Relaxed structures: Mg2SnSiAs4

In Mg2SnSiAs4, one Mg atom in 10 (site 2 of 2) was replaced by Ca, Ga or In. All runs used one cell of 40 atoms, in which the atoms and the lattice relaxed.

Ca substituting for Mg (site 2 of 2) in Mg2SnSiAs4 (I-4), 1 in 10, relaxed in r2SCAN:
{"group": "I-4", "cell": {"a": 13.558, "c": 11.236}, "sites": [["As", "8g", 0.0392, 0.8462, 0.633], ["As", "8g", 0.0464, 0.3634, 0.3687], ["As", "8g", 0.0562, 0.8534, 0.1362], ["As", "8g", 0.058, 0.3268, 0.8734], ["As", "8g", 0.2366, 0.2447, 0.6346], ["Ca", "2d", 0, 0.5, 0.75], ["Mg", "2a", 0, 0, 0], ["Mg", "8g", 0.1005, 0.7012, 0.4985], ["Mg", "8g", 0.103, 0.2028, 0.2524], ["Si", "2c", 0, 0.5, 0.25], ["Si", "8g", 0.0995, 0.1946, 0.7504], ["Sn", "2b", 0, 0, 0.5], ["Sn", "8g", 0.1001, 0.7029, 0.0007]]}

Ca substituting for Mg (site 2 of 2) in Mg2SnSiAs4 (I-4), 1 in 10, relaxed in PBEsol:
{"group": "I-4", "cell": {"a": 13.567, "c": 11.156}, "sites": [["As", "8g", 0.0394, 0.8464, 0.6334], ["As", "8g", 0.0464, 0.3634, 0.3688], ["As", "8g", 0.0557, 0.8532, 0.1365], ["As", "8g", 0.0578, 0.3271, 0.8723], ["As", "8g", 0.2365, 0.2444, 0.6345], ["Ca", "2d", 0, 0.5, 0.75], ["Mg", "2a", 0, 0, 0], ["Mg", "8g", 0.1004, 0.701, 0.499], ["Mg", "8g", 0.1033, 0.2033, 0.2525], ["Si", "2c", 0, 0.5, 0.25], ["Si", "8g", 0.0995, 0.1942, 0.7503], ["Sn", "2b", 0, 0, 0.5], ["Sn", "8g", 0.1001, 0.7029, 0.0005]]}

Ca substituting for Mg (site 2 of 2) in Mg2SnSiAs4 (I-4), 1 in 10, relaxed in r2SCAN+D3(BJ)-ATM:
{"group": "I-4", "cell": {"a": 13.51, "c": 11.171}, "sites": [["As", "8g", 0.0394, 0.8462, 0.633], ["As", "8g", 0.0464, 0.3632, 0.3688], ["As", "8g", 0.0558, 0.8534, 0.1363], ["As", "8g", 0.0581, 0.3269, 0.8733], ["As", "8g", 0.2367, 0.2445, 0.6346], ["Ca", "2d", 0, 0.5, 0.75], ["Mg", "2a", 0, 0, 0], ["Mg", "8g", 0.1004, 0.7011, 0.4986], ["Mg", "8g", 0.1031, 0.203, 0.2524], ["Si", "2c", 0, 0.5, 0.25], ["Si", "8g", 0.0995, 0.1944, 0.7504], ["Sn", "2b", 0, 0, 0.5], ["Sn", "8g", 0.1002, 0.7029, 0.0006]]}

Ca substituting for Mg (site 2 of 2) in Mg2SnSiAs4 (I-4), 1 in 10, relaxed in HSE06:
{"group": "I-4", "cell": {"a": 13.547, "c": 11.257}, "sites": [["As", "8g", 0.039, 0.8464, 0.6328], ["As", "8g", 0.0467, 0.3635, 0.3686], ["As", "8g", 0.0566, 0.8532, 0.1363], ["As", "8g", 0.0578, 0.3266, 0.8739], ["As", "8g", 0.2362, 0.2452, 0.6345], ["Ca", "2d", 0, 0.5, 0.75], ["Mg", "2a", 0, 0, 0], ["Mg", "8g", 0.1007, 0.7014, 0.4981], ["Mg", "8g", 0.103, 0.2027, 0.2522], ["Si", "2c", 0, 0.5, 0.25], ["Si", "8g", 0.0994, 0.1948, 0.7504], ["Sn", "2b", 0, 0, 0.5], ["Sn", "8g", 0.1001, 0.7029, 0.0011]]}

Ga substituting for Mg (site 2 of 2) in Mg2SnSiAs4 (I-4), 1 in 10, relaxed in r2SCAN:
{"group": "I-4", "cell": {"a": 13.291, "c": 11.528}, "sites": [["As", "8g", 0.0392, 0.8446, 0.6339], ["As", "8g", 0.0435, 0.359, 0.3633], ["As", "8g", 0.0537, 0.3464, 0.8641], ["As", "8g", 0.0671, 0.8567, 0.1316], ["As", "8g", 0.2408, 0.2464, 0.6325], ["Ga", "2d", 0, 0.5, 0.75], ["Mg", "2a", 0, 0, 0], ["Mg", "8g", 0.0966, 0.1971, 0.2468], ["Mg", "8g", 0.0988, 0.701, 0.4995], ["Si", "2c", 0, 0.5, 0.25], ["Si", "8g", 0.1004, 0.204, 0.7468], ["Sn", "2b", 0, 0, 0.5], ["Sn", "8g", 0.1014, 0.6973, 0.0018]]}

Ga substituting for Mg (site 2 of 2) in Mg2SnSiAs4 (I-4), 1 in 10, relaxed in PBEsol:
{"group": "I-4", "cell": {"a": 13.292, "c": 11.476}, "sites": [["As", "8g", 0.0393, 0.8448, 0.6341], ["As", "8g", 0.0437, 0.3587, 0.3628], ["As", "8g", 0.0535, 0.3468, 0.8645], ["As", "8g", 0.0675, 0.8566, 0.1312], ["As", "8g", 0.241, 0.2467, 0.6329], ["Ga", "2d", 0, 0.5, 0.75], ["Mg", "2a", 0, 0, 0], ["Mg", "8g", 0.0961, 0.1967, 0.2461], ["Mg", "8g", 0.099, 0.7012, 0.4992], ["Si", "2c", 0, 0.5, 0.25], ["Si", "8g", 0.1003, 0.2045, 0.7472], ["Sn", "2b", 0, 0, 0.5], ["Sn", "8g", 0.1015, 0.697, 0.0017]]}

Ga substituting for Mg (site 2 of 2) in Mg2SnSiAs4 (I-4), 1 in 10, relaxed in r2SCAN+D3(BJ)-ATM:
{"group": "I-4", "cell": {"a": 13.234, "c": 11.479}, "sites": [["As", "8g", 0.0393, 0.8445, 0.6339], ["As", "8g", 0.0434, 0.3587, 0.3632], ["As", "8g", 0.0539, 0.3467, 0.8642], ["As", "8g", 0.0671, 0.8568, 0.1315], ["As", "8g", 0.2411, 0.2465, 0.6326], ["Ga", "2d", 0, 0.5, 0.75], ["Mg", "2a", 0, 0, 0], ["Mg", "8g", 0.0964, 0.1969, 0.2466], ["Mg", "8g", 0.0989, 0.7011, 0.4993], ["Si", "2c", 0, 0.5, 0.25], ["Si", "8g", 0.1004, 0.2043, 0.7468], ["Sn", "2b", 0, 0, 0.5], ["Sn", "8g", 0.1014, 0.6972, 0.0018]]}

Ga substituting for Mg (site 2 of 2) in Mg2SnSiAs4 (I-4), 1 in 10, relaxed in HSE06:
{"group": "I-4", "cell": {"a": 13.285, "c": 11.56}, "sites": [["As", "8g", 0.0387, 0.8445, 0.6342], ["As", "8g", 0.0437, 0.3594, 0.3634], ["As", "8g", 0.0538, 0.3467, 0.8644], ["As", "8g", 0.0676, 0.8569, 0.1313], ["As", "8g", 0.2408, 0.2462, 0.633], ["Ga", "2d", 0, 0.5, 0.75], ["Mg", "2a", 0, 0, 0], ["Mg", "8g", 0.0962, 0.1969, 0.2469], ["Mg", "8g", 0.0986, 0.7014, 0.4991], ["Si", "2c", 0, 0.5, 0.25], ["Si", "8g", 0.1004, 0.2044, 0.7471], ["Sn", "2b", 0, 0, 0.5], ["Sn", "8g", 0.1018, 0.6973, 0.0015]]}

In substituting for Mg (site 2 of 2) in Mg2SnSiAs4 (I-4), 1 in 10, relaxed in r2SCAN:
{"group": "I-4", "cell": {"a": 13.377, "c": 11.494}, "sites": [["As", "8g", 0.0394, 0.8449, 0.6339], ["As", "8g", 0.0441, 0.3602, 0.3641], ["As", "8g", 0.0565, 0.3378, 0.8707], ["As", "8g", 0.0636, 0.8562, 0.133], ["As", "8g", 0.2393, 0.2456, 0.6338], ["In", "2d", 0, 0.5, 0.75], ["Mg", "2a", 0, 0, 0], ["Mg", "8g", 0.0986, 0.1988, 0.2482], ["Mg", "8g", 0.0987, 0.7026, 0.4977], ["Si", "2c", 0, 0.5, 0.25], ["Si", "8g", 0.1, 0.2004, 0.7476], ["Sn", "2b", 0, 0, 0.5], ["Sn", "8g", 0.1024, 0.6991, 0.0027]]}

In substituting for Mg (site 2 of 2) in Mg2SnSiAs4 (I-4), 1 in 10, relaxed in PBEsol:
{"group": "I-4", "cell": {"a": 13.367, "c": 11.445}, "sites": [["As", "8g", 0.0395, 0.845, 0.6342], ["As", "8g", 0.0442, 0.3599, 0.3636], ["As", "8g", 0.0565, 0.3384, 0.8711], ["As", "8g", 0.0642, 0.8563, 0.1327], ["As", "8g", 0.2395, 0.246, 0.6342], ["In", "2d", 0, 0.5, 0.75], ["Mg", "2a", 0, 0, 0], ["Mg", "8g", 0.0981, 0.1984, 0.2476], ["Mg", "8g", 0.0986, 0.703, 0.4973], ["Si", "2c", 0, 0.5, 0.25], ["Si", "8g", 0.0999, 0.201, 0.7477], ["Sn", "2b", 0, 0, 0.5], ["Sn", "8g", 0.1025, 0.6988, 0.0027]]}

In substituting for Mg (site 2 of 2) in Mg2SnSiAs4 (I-4), 1 in 10, relaxed in r2SCAN+D3(BJ)-ATM:
{"group": "I-4", "cell": {"a": 13.323, "c": 11.439}, "sites": [["As", "8g", 0.0396, 0.8449, 0.6339], ["As", "8g", 0.044, 0.3599, 0.364], ["As", "8g", 0.0566, 0.338, 0.871], ["As", "8g", 0.0635, 0.8563, 0.1329], ["As", "8g", 0.2396, 0.2456, 0.6339], ["In", "2d", 0, 0.5, 0.75], ["Mg", "2a", 0, 0, 0], ["Mg", "8g", 0.0985, 0.1987, 0.2481], ["Mg", "8g", 0.0987, 0.7027, 0.4975], ["Si", "2c", 0, 0.5, 0.25], ["Si", "8g", 0.1, 0.2005, 0.7476], ["Sn", "2b", 0, 0, 0.5], ["Sn", "8g", 0.1024, 0.6991, 0.0028]]}

In substituting for Mg (site 2 of 2) in Mg2SnSiAs4 (I-4), 1 in 10, relaxed in HSE06:
{"group": "I-4", "cell": {"a": 13.37, "c": 11.531}, "sites": [["As", "8g", 0.0391, 0.8449, 0.634], ["As", "8g", 0.0443, 0.3605, 0.3642], ["As", "8g", 0.0563, 0.3382, 0.8707], ["As", "8g", 0.0641, 0.8563, 0.1329], ["As", "8g", 0.2391, 0.2458, 0.6341], ["In", "2d", 0, 0.5, 0.75], ["Mg", "2a", 0, 0, 0], ["Mg", "8g", 0.0983, 0.1987, 0.2483], ["Mg", "8g", 0.0986, 0.7028, 0.4974], ["Si", "2c", 0, 0.5, 0.25], ["Si", "8g", 0.0999, 0.2009, 0.7477], ["Sn", "2b", 0, 0, 0.5], ["Sn", "8g", 0.1025, 0.6992, 0.0026]]}
